Monoclinic SrScCuTe3 from first principles

The starting structure is a calculated one from the Alexandria database (agm005025841).

Our DFT code relaxed the cell in r2SCAN, with our DFT code's soft PAW datasets, plane waves to 500 eV, Gaussian smearing of 0.02 eV. That geometry also served for the hybrid HSE06 (VASP).

Computing times, on virtual CPUs of a shared AMD EPYC server
Method | k-points | One run
r2SCAN (our DFT code) | 3×6×3 | 83 s on 1 CPU
TM (VASP) | 3×6×3 | not given
r2SCAN+rVV10 (our DFT code) | 3×6×3 | 42 s on 1 CPU
HISS+SOC (our DFT code) | 2×3×2 | 2.7 min on 6 CPUs
HSE06 (VASP) | 2×4×2 | not given
One run is the wall time to compute the 12-atom cell from scratch, at fixed geometry with those k-points, plus any analysis of its bands, orbitals and charges, which differs between methods. Semilocal runs correct the energies, forces and stresses of HSE06 (VASP) for a coarse k-mesh, and a single run's time leaves them out.

Spin-orbit coupling is left out of the properties listed below, though the crystal holds Te. For the thermal conductivity, force constants were fitted to randomly displaced supercells, with k-meshes of their own, for the phonons' Boltzmann equation with three-phonon, four-phonon and isotope scattering. The crystal is perfect, ordered and at its 0 K volume, and conduction and scattering by electrons are left out. With r2SCAN or PBEsol, half of about 90 measured crystals came within a fifth and nine in ten within a factor of 2, not counting the softest and most anharmonic, for which no value is given. Heat that tunnels between modes is added, by Wigner's formula. A learned potential lacks long-range dipole forces, and is typically 10 to 25% from DFT. The HSE06 k-mesh is coarse, which can put its gap about 0.05 eV off.

data_SrScCuTe3
_symmetry_space_group_name_H-M 'P21/m'
_symmetry_Int_Tables_number 11
_cell_length_a 8.848
_cell_length_b 4.251
_cell_length_c 9.592
_cell_angle_alpha 90
_cell_angle_beta 104.75
_cell_angle_gamma 90
loop_
_atom_site_label
_atom_site_fract_x
_atom_site_fract_y
_atom_site_fract_z
Sc1 0.326 0.25 0.8387
Cu1 0.0724 0.75 0.5769
Sr1 0.1912 0.75 0.2496
Te1 0.8939 0.25 0.1366
Te2 0.4424 0.25 0.1585
Te3 0.2351 0.25 0.5274

Property | r2SCAN | HSE06
Band gap (eV) | 0.40 | 0.90
Formation energy (eV/atom) | −1.313 | n/a
Volume per atom (Å³) | 29.07 | n/a
Mean lattice thermal conductivity at 300 K (W/(m K)) | 1.44 | n/a

In r2SCAN the valence edge is mainly Te p and Cu d; the conduction edge is mainly Sc d. Local-orbital PBEsol in the program CP2K disagrees on the band gap, giving 0.04 eV. PBEsol in our DFT code disagrees on the band gap, giving 0.09 eV.

At 0 K, r2SCAN finds no imaginary vibration at the zone centre.